Relaxed structures: Na2CO3

In Na2CO3, one C atom in 8 was replaced by B, Al or Ga. All runs used one cell of 48 atoms, in which the atoms and the lattice relaxed.

B substituting for C in Na2CO3 (C2/m), 1 in 8, spin-polarized, relaxed in PBE:
48
Lattice="3.8503 3.936 -6.021 -1.6299 -5.2593 -6.021 -7.7143 4.5976 -0.006" pbc="T T T"
O 0.388 -0.231 -10.985
C -0.657 0.392 -10.535
Na -3.234 1.927 -10.436
O -1.756 -0.259 -10.307
O -0.607 1.668 -10.307
Na -6.035 3.597 -9.014
O -0.17 -1.699 -7.751
O -3.787 0.882 -7.796
O 1.413 0.958 -7.751
O -2.577 2.911 -7.796
O -1.251 -3.666 -7.749
O 2.629 2.844 -7.749
Na -6.406 0.637 -7.56
Na -3.608 5.331 -7.56
C -1.244 -2.388 -7.517
Na -1.151 0.686 -7.549
B -3.729 2.222 -7.533
C 1.509 2.23 -7.517
O -2.306 -1.806 -7.056
O 0.491 2.888 -7.056
O -4.821 2.873 -7.022
Na -4.107 -0.653 -6.027
Na 1.095 -0.652 -6.015
Na -1.38 3.923 -6.027
O -5.964 0.421 -4.992
O -0.719 0.428 -4.986
O -3.208 5.045 -4.992
Na -4.363 2.601 -4.579
Na -1.86 -2.031 -4.496
C -1.761 1.05 -4.528
C -7 1.053 -4.535
Na 0.901 2.602 -4.496
C -4.256 5.656 -4.535
O -8.113 0.418 -4.324
O -2.859 0.397 -4.296
O -6.932 2.325 -4.282
O -1.71 2.325 -4.296
O -5.343 4.991 -4.282
O -4.228 6.937 -4.324
Na -4.657 -0.304 -3.022
Na 0.552 -0.329 -3.026
Na -1.949 4.241 -3.022
O -4.876 1.603 -1.7
O -3.73 3.526 -1.7
Na -2.267 1.351 -1.495
C -4.836 2.882 -1.492
O -5.892 3.511 -1.084
Na -7.704 4.592 -0.005

Al substituting for C in Na2CO3 (C2/m), 1 in 8, spin-polarized, relaxed in PBE:
48
Lattice="3.8995 3.9632 -6.1404 -1.6305 -5.3155 -6.1404 -7.8735 4.6925 -0.0037" pbc="T T T"
O 0.394 -0.235 -10.982
Na -3.281 1.955 -10.895
C -0.699 0.416 -10.753
O -1.826 -0.214 -10.629
O -0.68 1.708 -10.629
Na 1.602 -0.955 -9.101
O -0.499 -1.505 -7.987
O -3.804 0.618 -7.955
Na -1.312 0.782 -8.027
O 1.086 1.155 -7.987
O -2.354 3.051 -7.955
O -0.919 -3.712 -7.904
O 2.827 2.574 -7.904
Al -3.839 2.288 -7.706
C -1.265 -2.487 -7.632
Na -6.397 0.572 -7.587
C 1.586 2.296 -7.632
Na -3.547 5.354 -7.587
O -5.207 3.103 -7.141
O -2.381 -2.265 -7.011
O 0.859 3.172 -7.011
Na -4.019 -0.746 -6.187
Na 0.917 -0.547 -6.191
Na -1.256 3.89 -6.187
O -6.099 0.485 -5.082
O -3.329 5.134 -5.082
O -0.698 0.416 -4.885
Na -4.697 2.799 -4.78
C -7.155 1.089 -4.627
C -1.773 1.056 -4.564
C -4.363 5.775 -4.627
Na -1.866 -2.125 -4.458
Na 0.981 2.652 -4.458
O -8.246 0.42 -4.403
O -2.885 0.411 -4.396
O -1.734 2.342 -4.396
O -7.125 2.368 -4.398
O -5.473 5.14 -4.398
O -4.293 7.053 -4.403
Na -4.719 -0.214 -3.209
Na -2.057 4.252 -3.209
Na -7.255 4.324 -3.045
O -4.938 1.644 -1.733
O -3.796 3.561 -1.733
Na -2.456 1.464 -1.47
C -4.9 2.92 -1.518
O -5.951 3.547 -1.087
Na -0.066 0.039 -0.003
